Relaxed structures: NdGa3

In NdGa3, every Nd atom was replaced by Y or La. Each began in the structure of NdGa3, and the atoms and the lattice relaxed within its symmetry.

NdGa3 (Pm-3m), spin-polarized, relaxed in LDA+U (our DFT code):
{"group": "Pm-3m", "cell": {"a": 4.247}, "sites": [["Ga", "3c", 0, 0.5, 0.5], ["Nd", "1a", 0, 0, 0]]}

NdGa3 (Pm-3m), spin-polarized, relaxed in r2SCAN (our DFT code):
{"group": "Pm-3m", "cell": {"a": 4.329}, "sites": [["Ga", "3c", 0, 0.5, 0.5], ["Nd", "1a", 0, 0, 0]]}

YGa3 (Pm-3m), relaxed in PBEsol (VASP):
{"group": "Pm-3m", "cell": {"a": 4.208}, "sites": [["Ga", "3c", 0, 0.5, 0.5], ["Y", "1a", 0, 0, 0]]}

YGa3 (Pm-3m), relaxed in LDA+U (our DFT code):
{"group": "Pm-3m", "cell": {"a": 4.161}, "sites": [["Ga", "3c", 0, 0.5, 0.5], ["Y", "1a", 0, 0, 0]]}

LaGa3 (Pm-3m), relaxed in LDA+U (our DFT code):
{"group": "Pm-3m", "cell": {"a": 4.354}, "sites": [["Ga", "3c", 0, 0.5, 0.5], ["La", "1a", 0, 0, 0]]}

LaGa3 (Pm-3m), relaxed in r2SCAN (our DFT code):
{"group": "Pm-3m", "cell": {"a": 4.449}, "sites": [["Ga", "3c", 0, 0.5, 0.5], ["La", "1a", 0, 0, 0]]}
